Relaxed structures: Cr2WMoN4

The amount of F in Cr2WMoN4 was varied, by putting it in place of one N atom (site 3 of 8) in cells of 48 and 16 atoms. In each cell the atoms and the lattice relaxed.

Cr2WMoN4 (P3m1), relaxed in r2SCAN:
{"group": "P3m1", "cell": {"a": 2.787, "c": 21.635}, "sites": [["Cr", "1a", 0, 0, 0.1295], ["Cr", "1a", 0, 0, 0.3801], ["Cr", "1a", 0, 0, 0.495], ["Cr", "1a", 0, 0, 0.7455], ["Mo", "1a", 0, 0, 0.0046], ["Mo", "1a", 0, 0, 0.2546], ["N", "1b", "1/3", "2/3", 0.0712], ["N", "1b", "1/3", "2/3", 0.1867], ["N", "1b", "1/3", "2/3", 0.558], ["N", "1b", "1/3", "2/3", 0.6845], ["N", "1c", "2/3", "1/3", 0.3228], ["N", "1c", "2/3", "1/3", 0.439], ["N", "1c", "2/3", "1/3", 0.8058], ["N", "1c", "2/3", "1/3", 0.9324], ["W", "1a", 0, 0, 0.6209], ["W", "1a", 0, 0, 0.8695]]}

Cr2WMoN4 (P3m1), relaxed in HSE06:
{"group": "P3m1", "cell": {"a": 2.773, "c": 21.55}, "sites": [["Cr", "1a", 0, 0, 0.1299], ["Cr", "1a", 0, 0, 0.3792], ["Cr", "1a", 0, 0, 0.4951], ["Cr", "1a", 0, 0, 0.7457], ["Mo", "1a", 0, 0, 0.0057], ["Mo", "1a", 0, 0, 0.2541], ["N", "1b", "1/3", "2/3", 0.0723], ["N", "1b", "1/3", "2/3", 0.1862], ["N", "1b", "1/3", "2/3", 0.5579], ["N", "1b", "1/3", "2/3", 0.6832], ["N", "1c", "2/3", "1/3", 0.3223], ["N", "1c", "2/3", "1/3", 0.4348], ["N", "1c", "2/3", "1/3", 0.8087], ["N", "1c", "2/3", "1/3", 0.9335], ["W", "1a", 0, 0, 0.6206], ["W", "1a", 0, 0, 0.8708]]}

Cr2WMoN4 (P3m1), relaxed in HSE12:
{"group": "P3m1", "cell": {"a": 2.777, "c": 21.546}, "sites": [["Cr", "1a", 0, 0, 0.1302], ["Cr", "1a", 0, 0, 0.378], ["Cr", "1a", 0, 0, 0.4944], ["Cr", "1a", 0, 0, 0.7462], ["Mo", "1a", 0, 0, 0.0066], ["Mo", "1a", 0, 0, 0.2534], ["N", "1b", "1/3", "2/3", 0.073], ["N", "1b", "1/3", "2/3", 0.1864], ["N", "1b", "1/3", "2/3", 0.5587], ["N", "1b", "1/3", "2/3", 0.682], ["N", "1c", "2/3", "1/3", 0.3216], ["N", "1c", "2/3", "1/3", 0.4325], ["N", "1c", "2/3", "1/3", 0.8104], ["N", "1c", "2/3", "1/3", 0.9342], ["W", "1a", 0, 0, 0.6204], ["W", "1a", 0, 0, 0.8719]]}

F substituting for N (site 3 of 8) in Cr2WMoN4 (P3m1), 4.17% F, relaxed in r2SCAN:
{"group": "P31m", "cell": {"a": 4.852, "c": 21.705}, "sites": [["Cr", "3c", 0, 0.3321, 0.2537], ["Cr", "3c", 0, 0.3332, 0.8719], ["Cr", "3c", 0, 0.3652, 0.625], ["Cr", "3c", 0, 0.3846, 0.5041], ["F", "1a", 0, 0, 0.5354], ["Mo", "3c", 0, 0.3303, 0.7477], ["Mo", "3c", 0, 0.3331, 0.9961], ["N", "1a", 0, 0, 0.0681], ["N", "1a", 0, 0, 0.1938], ["N", "1a", 0, 0, 0.672], ["N", "2b", "1/3", "2/3", 0.0681], ["N", "2b", "1/3", "2/3", 0.1937], ["N", "2b", "1/3", "2/3", 0.5638], ["N", "2b", "1/3", "2/3", 0.6822], ["N", "3c", 0, 0.6619, 0.4396], ["N", "3c", 0, 0.6653, 0.8149], ["N", "3c", 0, 0.6663, 0.3142], ["N", "3c", 0, 0.6668, 0.93], ["W", "3c", 0, 0.333, 0.3775], ["W", "3c", 0, 0.3333, 0.1305]]}

F substituting for N (site 3 of 8) in Cr2WMoN4 (P3m1), 4.17% F, relaxed in PBEsol:
{"group": "P31m", "cell": {"a": 4.826, "c": 21.588}, "sites": [["Cr", "3c", 0, 0.3302, 0.2536], ["Cr", "3c", 0, 0.3329, 0.872], ["Cr", "3c", 0, 0.3639, 0.6252], ["Cr", "3c", 0, 0.3879, 0.5044], ["F", "1a", 0, 0, 0.5344], ["Mo", "3c", 0, 0.3305, 0.7479], ["Mo", "3c", 0, 0.3332, 0.9961], ["N", "1a", 0, 0, 0.0671], ["N", "1a", 0, 0, 0.1939], ["N", "1a", 0, 0, 0.6738], ["N", "2b", "1/3", "2/3", 0.0671], ["N", "2b", "1/3", "2/3", 0.1938], ["N", "2b", "1/3", "2/3", 0.5635], ["N", "2b", "1/3", "2/3", 0.6822], ["N", "3c", 0, 0.6613, 0.4401], ["N", "3c", 0, 0.6657, 0.8148], ["N", "3c", 0, 0.6658, 0.3137], ["N", "3c", 0, 0.667, 0.9303], ["W", "3c", 0, 0.3326, 0.3776], ["W", "3c", 0, 0.3333, 0.1301]]}

F substituting for N (site 3 of 8) in Cr2WMoN4 (P3m1), 4.17% F, relaxed in HSE12:
{"group": "P31m", "cell": {"a": 4.834, "c": 21.601}, "sites": [["Cr", "3c", 0, 0.3335, 0.2537], ["Cr", "3c", 0, 0.3395, 0.8712], ["Cr", "3c", 0, 0.3613, 0.626], ["Cr", "3c", 0, 0.3758, 0.505], ["F", "1a", 0, 0, 0.5354], ["Mo", "3c", 0, 0.3344, 0.994], ["Mo", "3c", 0, 0.336, 0.7481], ["N", "1a", 0, 0, 0.0669], ["N", "1a", 0, 0, 0.1896], ["N", "1a", 0, 0, 0.6705], ["N", "2b", "1/3", "2/3", 0.0669], ["N", "2b", "1/3", "2/3", 0.1895], ["N", "2b", "1/3", "2/3", 0.5673], ["N", "2b", "1/3", "2/3", 0.6841], ["N", "3c", 0, 0.6637, 0.4406], ["N", "3c", 0, 0.6646, 0.8145], ["N", "3c", 0, 0.6671, 0.3177], ["N", "3c", 0, 0.6687, 0.929], ["W", "3c", 0, 0.3334, 0.1285], ["W", "3c", 0, 0.3337, 0.3789]]}
